Relaxed structures: CuZnP2O7

One point defect at a time was put into CuZnP2O7: P vacancy; Cu-on-P antisite; Cu interstitial. The perfect cell has 33 atoms. Its lattice was held, and the atoms relaxed.

CuZnP2O7 (C2), spin-polarized, relaxed in r2SCAN+D4:
{"group": "C2", "cell": {"a": 6.675, "b": 8.177, "c": 4.525, "beta": 107.25}, "sites": [["Cu", "2a", 0, 0.0083, 0], ["O", "2b", 0, 0.2994, 0.5], ["O", "4c", 0.1174, 0.8204, 0.2822], ["O", "4c", 0.2076, 0.4698, 0.2269], ["O", "4c", 0.2194, 0.1617, 0.2209], ["P", "4c", 0.2087, 0.3152, 0.4074], ["Zn", "2a", 0, 0.629, 0]]}

A neutral P vacancy in CuZnP2O7 (C2), 33-atom cell, spin-polarized, relaxed in r2SCAN:
32
Lattice="5.3285 0 4.3692 4.7529 -4.0977 -4.295 4.7529 4.0977 -4.295" pbc="T T T"
O 7.635 -1.516 -5.48
O 6.745 1.31 -5.231
O 10.324 -0.149 -5.076
Zn 11.762 1.067 -4.441
Cu 4.842 -4.041 -4.242
Cu 7.858 0 -4.207
O 5.821 -2.804 -3.31
O 5.573 -0.3 -3.288
O 12.592 -0.242 -3.224
O 8.489 -1.625 -3.079
O 8.576 1.229 -3.113
O 5.198 2.732 -2.999
P 5.498 -1.561 -2.473
P 12.37 -1.549 -2.523
O 10.816 -1.846 -2.325
O 4.036 -1.809 -1.893
O 7.508 2.881 -1.944
P 9.348 -1.553 -1.811
P 2.48 -1.562 -1.711
P 6.019 2.758 -1.64
O 6.414 -1.503 -1.267
O 9.215 -0.21 -1.175
O 2.28 -0.259 -0.964
O 5.618 1.428 -0.952
O 9.726 2.853 -0.983
O 9.051 -2.743 -0.862
Zn 3.59 0.97 -0.118
Zn 9.96 1.12 0.066
Cu 6.483 0.142 0.319
O 4.765 -0.437 0.581
O 8.041 1.312 0.966
O 7.192 -1.486 1.255

A neutral P vacancy in CuZnP2O7 (C2), 33-atom cell, spin-polarized, relaxed in PBEsol:
32
Lattice="5.3239 0 4.3577 4.775 -4.0977 -4.3158 4.775 4.0977 -4.3158" pbc="T T T"
O 7.69 -1.518 -5.511
O 6.768 1.297 -5.261
O 10.401 -0.163 -5.11
Zn 11.811 1.083 -4.494
Cu 4.854 -4.043 -4.271
Cu 7.915 0.012 -4.257
O 5.855 -2.807 -3.336
O 5.568 -0.285 -3.319
O 12.62 -0.229 -3.262
O 8.64 1.213 -3.198
O 8.5 -1.618 -3.122
O 5.217 2.714 -3.014
P 12.395 -1.546 -2.566
P 5.515 -1.557 -2.505
O 10.837 -1.846 -2.342
O 7.543 2.814 -2.005
O 4.048 -1.839 -1.918
P 9.359 -1.539 -1.842
P 2.496 -1.565 -1.714
P 6.047 2.732 -1.657
O 6.432 -1.484 -1.285
O 9.22 -0.178 -1.224
O 2.313 -0.254 -0.959
O 5.616 1.398 -0.961
O 9.699 2.859 -1.008
O 9.046 -2.723 -0.881
Zn 3.615 0.963 -0.121
Zn 9.975 1.145 0.007
Cu 6.468 0.143 0.328
O 4.785 -0.399 0.656
O 8.027 1.304 0.931
O 7.179 -1.479 1.238

A neutral P vacancy in CuZnP2O7 (C2), 33-atom cell, spin-polarized, relaxed in r2SCAN+D4:
32
Lattice="5.296 0 4.3664 4.7158 -4.0887 -4.2824 4.7158 4.0887 -4.2824" pbc="T T T"
O 7.587 -1.513 -5.46
O 6.691 1.302 -5.213
O 10.215 -0.147 -5.052
Zn 11.662 1.057 -4.418
Cu 4.804 -4.03 -4.234
Cu 7.836 0.012 -4.204
O 5.796 -2.801 -3.302
O 5.547 -0.297 -3.281
O 12.5 -0.244 -3.205
O 8.424 -1.621 -3.062
O 8.536 1.239 -3.097
O 5.16 2.725 -2.991
P 5.469 -1.557 -2.468
P 12.289 -1.552 -2.504
O 10.74 -1.856 -2.302
O 4.006 -1.808 -1.899
O 7.456 2.906 -1.925
P 9.277 -1.55 -1.792
P 2.455 -1.562 -1.71
P 5.969 2.756 -1.627
O 6.374 -1.5 -1.256
O 9.148 -0.205 -1.163
O 2.25 -0.258 -0.966
O 9.65 2.852 -0.979
O 5.583 1.423 -0.942
O 8.978 -2.734 -0.839
Zn 3.538 0.964 -0.092
Zn 9.906 1.12 0.069
Cu 6.438 0.139 0.325
O 4.717 -0.449 0.574
O 7.996 1.301 0.972
O 7.128 -1.489 1.258

A neutral Cu-on-P antisite in CuZnP2O7 (C2), 33-atom cell, spin-polarized, relaxed in r2SCAN:
33
Lattice="5.3285 0 4.3692 4.7529 -4.0977 -4.295 4.7529 4.0977 -4.295" pbc="T T T"
O 11.266 -0.384 -5.609
O 7.68 -1.499 -5.443
O 7.012 1.404 -5.244
Zn 11.45 1.012 -4.291
Cu 14.759 0.044 -4.187
Cu 7.912 0.09 -4.116
O 9.45 1.152 -3.83
O 5.804 -0.29 -3.442
O 5.472 -2.775 -3.121
O 12.51 -0.201 -3.137
O 5.164 2.557 -3.051
O 8.465 -1.493 -3.019
Cu 9.071 2.464 -2.644
P 5.453 -1.422 -2.486
P 12.237 -1.472 -2.393
O 7.435 1.621 -2.363
O 10.713 -1.514 -1.978
O 4.015 -1.062 -1.937
P 6.179 2.386 -1.887
P 9.177 -1.503 -1.652
P 2.481 -1.371 -1.645
O 6.333 -1.403 -1.216
O 9.515 2.74 -0.955
O 8.868 -2.765 -0.862
O 8.859 -0.24 -0.87
O 5.54 1.378 -0.886
O 2.131 -0.163 -0.782
Zn 3.626 1.046 -0.105
Cu 6.63 0.055 0.104
Zn 9.865 1.09 0.142
O 4.878 -0.117 0.921
O 7.751 1.352 1.081
O 7.146 -1.427 1.335

A neutral Cu-on-P antisite in CuZnP2O7 (C2), 33-atom cell, spin-polarized, relaxed in PBEsol:
33
Lattice="5.3239 0 4.3577 4.775 -4.0977 -4.3158 4.775 4.0977 -4.3158" pbc="T T T"
O 11.319 -0.356 -5.641
O 7.706 -1.474 -5.47
O 6.984 1.404 -5.254
Zn 11.418 1.027 -4.306
Cu 7.86 0.112 -4.075
O 9.422 1.145 -3.854
O 5.828 -0.277 -3.44
O 5.571 -2.795 -3.174
O 12.521 -0.164 -3.175
O 5.193 2.599 -3.081
O 8.454 -1.511 -3.04
Cu 9.106 2.451 -2.65
P 12.314 -1.479 -2.471
P 5.49 -1.444 -2.498
O 7.449 1.612 -2.345
O 10.768 -1.7 -2.17
O 4.017 -1.143 -1.991
P 6.194 2.405 -1.884
P 9.266 -1.526 -1.716
P 2.473 -1.383 -1.66
O 6.36 -1.423 -1.225
O 9.051 -0.224 -0.983
O 9.536 2.779 -0.96
O 8.936 -2.766 -0.868
O 5.516 1.403 -0.895
O 2.148 -0.143 -0.823
Zn 3.591 1.066 -0.113
Cu 10.049 -4.03 0.072
Zn 9.861 1.103 0.147
Cu 6.55 0.098 0.166
O 4.794 -0.115 0.897
O 7.897 1.361 1.01
O 7.1 -1.421 1.313

A neutral Cu-on-P antisite in CuZnP2O7 (C2), 33-atom cell, spin-polarized, relaxed in r2SCAN+D4 (doubtful):
33
Lattice="5.296 0 4.3664 4.7158 -4.0887 -4.2824 4.7158 4.0887 -4.2824" pbc="T T T"
O 11.447 -0.47 -5.762
O 7.662 -1.401 -5.391
O 6.892 1.438 -5.213
Zn 11.398 0.944 -4.434
Cu 7.692 0.162 -3.973
O 9.414 1.081 -3.976
O 5.722 -0.33 -3.441
O 12.329 -0.171 -3.103
O 5.311 -2.793 -3.024
O 8.405 -1.457 -2.991
O 5.142 2.507 -3.038
Cu 9.137 2.355 -2.704
O 7.433 1.473 -2.48
P 5.365 -1.429 -2.435
P 12.146 -1.436 -2.333
P 6.208 2.311 -1.952
O 10.639 -1.592 -1.873
O 3.961 -0.985 -1.857
P 9.091 -1.492 -1.61
P 2.418 -1.32 -1.612
O 6.286 -1.385 -1.199
O 9.479 2.723 -1.003
O 8.79 -0.216 -0.857
O 5.59 1.405 -0.854
O 8.731 -2.733 -0.819
O 2.065 -0.111 -0.744
Zn 3.622 1.076 -0.084
Cu 9.953 -4.045 0.072
Zn 9.736 1.123 0.148
Cu 6.58 0.067 0.161
O 4.817 -0.085 0.973
O 7.745 1.379 1.146
O 7.093 -1.392 1.355

A neutral Cu interstitial in CuZnP2O7 (C2), 33-atom cell, spin-polarized, relaxed in r2SCAN:
34
Lattice="5.3285 0 4.3692 4.7529 -4.0977 -4.295 4.7529 4.0977 -4.295" pbc="T T T"
O 7.642 -1.432 -5.531
O 10.832 -0.41 -5.268
O 6.847 1.426 -5.17
Cu 4.753 -4.024 -4.295
Zn 4.753 1.072 -4.295
Cu 7.931 0.077 -4.214
Zn 11.295 1.068 -3.954
O 9.398 1.25 -3.367
O 12.725 -0.118 -3.277
O 5.753 -0.259 -3.249
O 5.689 -2.772 -3.121
O 8.477 -1.485 -3.101
O 5.204 2.573 -3.027
P 12.391 -1.413 -2.569
P 8.874 2.388 -2.493
P 5.483 -1.458 -2.387
O 10.813 -1.391 -2.41
Cu 7.417 -3.42 -2.11
O 7.417 1.846 -2.11
P 9.351 -1.458 -1.834
O 4.021 -1.391 -1.811
P 2.444 -1.413 -1.652
P 5.96 2.388 -1.728
O 9.63 2.573 -1.194
O 9.145 -2.772 -1.1
O 6.357 -1.485 -1.12
O 9.081 -0.259 -0.972
O 2.11 -0.118 -0.944
O 5.436 1.25 -0.854
Zn 3.539 1.068 -0.267
Cu 6.903 0.077 -0.007
O 7.988 1.426 0.949
O 4.003 -0.41 1.047
O 7.192 -1.432 1.31

A neutral Cu interstitial in CuZnP2O7 (C2), 33-atom cell, spin-polarized, relaxed in PBEsol:
34
Lattice="5.3239 0 4.3577 4.775 -4.0977 -4.3158 4.775 4.0977 -4.3158" pbc="T T T"
O 7.683 -1.426 -5.56
O 10.913 -0.402 -5.32
O 6.865 1.422 -5.19
Cu 4.775 -4.019 -4.316
Cu 7.959 0.077 -4.253
Zn 4.775 1.077 -4.316
Zn 11.315 1.068 -3.98
O 9.417 1.247 -3.418
O 5.764 -0.257 -3.269
O 12.759 -0.101 -3.322
O 5.717 -2.789 -3.129
O 8.481 -1.487 -3.141
O 5.212 2.574 -3.046
P 12.427 -1.411 -2.62
O 10.838 -1.402 -2.469
P 8.888 2.383 -2.525
P 5.499 -1.46 -2.401
Cu 7.437 -3.378 -2.137
O 7.437 1.811 -2.137
P 9.375 -1.46 -1.873
O 4.036 -1.402 -1.805
P 2.447 -1.411 -1.654
P 5.986 2.383 -1.749
O 9.662 2.574 -1.228
O 9.157 -2.789 -1.145
O 6.393 -1.487 -1.133
O 9.11 -0.257 -1.005
O 2.115 -0.101 -0.952
O 5.457 1.247 -0.856
Zn 3.559 1.068 -0.294
Cu 6.915 0.077 -0.021
O 8.009 1.422 0.916
O 3.961 -0.402 1.047
O 7.191 -1.426 1.286

A neutral Cu interstitial in CuZnP2O7 (C2), 33-atom cell, spin-polarized, relaxed in r2SCAN+D4:
34
Lattice="5.296 0 4.3664 4.7158 -4.0887 -4.2824 4.7158 4.0887 -4.2824" pbc="T T T"
O 7.581 -1.425 -5.51
O 10.742 -0.415 -5.237
O 6.787 1.421 -5.155
Cu 4.716 -4.012 -4.282
Zn 4.716 1.07 -4.282
Cu 7.877 0.081 -4.201
Zn 11.229 1.068 -3.944
O 9.34 1.238 -3.352
O 12.649 -0.114 -3.26
O 5.717 -0.255 -3.239
O 5.65 -2.766 -3.108
O 8.404 -1.48 -3.088
O 5.16 2.569 -3.015
P 12.308 -1.407 -2.553
P 8.817 2.379 -2.482
P 5.451 -1.452 -2.376
O 10.733 -1.381 -2.407
Cu 7.364 -3.435 -2.099
O 7.364 1.835 -2.099
P 9.277 -1.452 -1.823
O 3.994 -1.381 -1.791
P 5.91 2.379 -1.716
P 2.419 -1.407 -1.645
O 9.568 2.569 -1.184
O 9.077 -2.766 -1.09
O 6.323 -1.48 -1.11
O 9.01 -0.255 -0.959
O 2.078 -0.114 -0.938
O 5.388 1.238 -0.846
Zn 3.498 1.068 -0.254
Cu 6.851 0.081 0.003
O 3.986 -0.415 1.039
O 7.94 1.421 0.957
O 7.147 -1.425 1.312
